Relaxed structures: InGa2N3

In InGa2N3, every In atom was replaced by Al, Sc, Y or Bi. Each began in the structure of InGa2N3, and the atoms and the lattice relaxed within its symmetry.

InGa2N3 (P3m1), relaxed in PBE (our DFT code):
{"group": "P3m1", "cell": {"a": 3.33, "c": 8.22}, "sites": [["Ga", "1b", "1/3", "2/3", 0.3437], ["Ga", "1c", "2/3", "1/3", 0.6591], ["In", "1a", 0, 0, 0.0014], ["N", "1a", 0, 0, 0.2679], ["N", "1b", "1/3", "2/3", 0.5829], ["N", "1c", "2/3", "1/3", 0.8951]]}

InGa2N3 (P3m1), relaxed in LDA (CP2K):
{"group": "P3m1", "cell": {"a": 3.275, "c": 8.096}, "sites": [["Ga", "1b", "1/3", "2/3", 0.3436], ["Ga", "1c", "2/3", "1/3", 0.6587], ["In", "1a", 0, 0, 0.0021], ["N", "1a", 0, 0, 0.2682], ["N", "1b", "1/3", "2/3", 0.5828], ["N", "1c", "2/3", "1/3", 0.8946]]}

AlGa2N3 (P3m1), relaxed in PBE (our DFT code):
{"group": "P3m1", "cell": {"a": 3.182, "c": 7.795}, "sites": [["Al", "1a", 0, 0, 0.9998], ["Ga", "1b", "1/3", "2/3", 0.3307], ["Ga", "1c", "2/3", "1/3", 0.6694], ["N", "1a", 0, 0, 0.2435], ["N", "1b", "1/3", "2/3", 0.583], ["N", "1c", "2/3", "1/3", 0.9236]]}

ScGa2N3 (P3m1), relaxed in PBE (our DFT code):
{"group": "P3m1", "cell": {"a": 3.295, "c": 8.113}, "sites": [["Ga", "1b", "1/3", "2/3", 0.3404], ["Ga", "1c", "2/3", "1/3", 0.6617], ["N", "1a", 0, 0, 0.2613], ["N", "1b", "1/3", "2/3", 0.5838], ["N", "1c", "2/3", "1/3", 0.9045], ["Sc", "1a", 0, 0, 0.9984]]}

ScGa2N3 (P3m1), relaxed in r2SCAN (our DFT code):
{"group": "P3m1", "cell": {"a": 3.265, "c": 8.049}, "sites": [["Ga", "1b", "1/3", "2/3", 0.3411], ["Ga", "1c", "2/3", "1/3", 0.6609], ["N", "1a", 0, 0, 0.2628], ["N", "1b", "1/3", "2/3", 0.5837], ["N", "1c", "2/3", "1/3", 0.9028], ["Sc", "1a", 0, 0, 0.9986]]}

ScGa2N3 (P3m1), relaxed in LDA (CP2K):
{"group": "P3m1", "cell": {"a": 3.24, "c": 7.982}, "sites": [["Ga", "1b", "1/3", "2/3", 0.3399], ["Ga", "1c", "2/3", "1/3", 0.6613], ["N", "1a", 0, 0, 0.2619], ["N", "1b", "1/3", "2/3", 0.5836], ["N", "1c", "2/3", "1/3", 0.9043], ["Sc", "1a", 0, 0, 0.999]]}

YGa2N3 (P3m1), relaxed in PBE (our DFT code):
{"group": "P3m1", "cell": {"a": 3.382, "c": 8.418}, "sites": [["Ga", "1b", "1/3", "2/3", 0.3492], ["Ga", "1c", "2/3", "1/3", 0.6555], ["N", "1a", 0, 0, 0.2744], ["N", "1b", "1/3", "2/3", 0.5836], ["N", "1c", "2/3", "1/3", 0.8882], ["Y", "1a", 0, 0, 0.9992]]}

YGa2N3 (P3m1), relaxed in LDA (CP2K):
{"group": "P3m1", "cell": {"a": 3.316, "c": 8.289}, "sites": [["Ga", "1b", "1/3", "2/3", 0.3486], ["Ga", "1c", "2/3", "1/3", 0.6548], ["N", "1a", 0, 0, 0.2751], ["N", "1b", "1/3", "2/3", 0.5833], ["N", "1c", "2/3", "1/3", 0.8877], ["Y", "1a", 0, 0, 0.0005]]}

BiGa2N3 (P3m1), unstable to distortion according to a learned potential, relaxed in PBE (our DFT code):
{"group": "P3m1", "cell": {"a": 3.328, "c": 9.079}, "sites": [["Bi", "1a", 0, 0, 0.9984], ["Ga", "1b", "1/3", "2/3", 0.3574], ["Ga", "1c", "2/3", "1/3", 0.6414], ["N", "1a", 0, 0, 0.3021], ["N", "1b", "1/3", "2/3", 0.5857], ["N", "1c", "2/3", "1/3", 0.8649]]}

BiGa2N3 (P3m1), unstable to distortion according to a learned potential, relaxed in r2SCAN (our DFT code):
{"group": "P3m1", "cell": {"a": 3.289, "c": 9.005}, "sites": [["Bi", "1a", 0, 0, 0.9972], ["Ga", "1b", "1/3", "2/3", 0.358], ["Ga", "1c", "2/3", "1/3", 0.6404], ["N", "1a", 0, 0, 0.304], ["N", "1b", "1/3", "2/3", 0.5864], ["N", "1c", "2/3", "1/3", 0.864]]}

BiGa2N3 (P3m1), unstable to distortion according to a learned potential, relaxed in LDA (CP2K):
{"group": "P3m1", "cell": {"a": 3.266, "c": 8.974}, "sites": [["Bi", "1a", 0, 0, 0.0001], ["Ga", "1b", "1/3", "2/3", 0.3582], ["Ga", "1c", "2/3", "1/3", 0.6414], ["N", "1a", 0, 0, 0.3049], ["N", "1b", "1/3", "2/3", 0.5842], ["N", "1c", "2/3", "1/3", 0.8611]]}

BiGa2N3 (P3m1), held on the lattice of InGa2N3, relaxed in PBE (our DFT code):
{"group": "P3m1", "cell": {"a": 3.33, "c": 8.22}, "sites": [["Bi", "1a", 0, 0, 0.0046], ["Ga", "1b", "1/3", "2/3", 0.3517], ["Ga", "1c", "2/3", "1/3", 0.6374], ["N", "1a", 0, 0, 0.3011], ["N", "1b", "1/3", "2/3", 0.5868], ["N", "1c", "2/3", "1/3", 0.8684]]}

BiGa2N3 (P3m1), held on the lattice of InGa2N3, relaxed in r2SCAN (our DFT code):
{"group": "P3m1", "cell": {"a": 3.293, "c": 8.139}, "sites": [["Bi", "1a", 0, 0, 0.0039], ["Ga", "1b", "1/3", "2/3", 0.3522], ["Ga", "1c", "2/3", "1/3", 0.6365], ["N", "1a", 0, 0, 0.3026], ["N", "1b", "1/3", "2/3", 0.5874], ["N", "1c", "2/3", "1/3", 0.8676]]}

BiGa2N3 (P3m1), held on the lattice of InGa2N3, relaxed in LDA (CP2K):
{"group": "P3m1", "cell": {"a": 3.275, "c": 8.095}, "sites": [["Bi", "1a", 0, 0, 0.0066], ["Ga", "1b", "1/3", "2/3", 0.3513], ["Ga", "1c", "2/3", "1/3", 0.6352], ["N", "1a", 0, 0, 0.305], ["N", "1b", "1/3", "2/3", 0.5863], ["N", "1c", "2/3", "1/3", 0.8655]]}
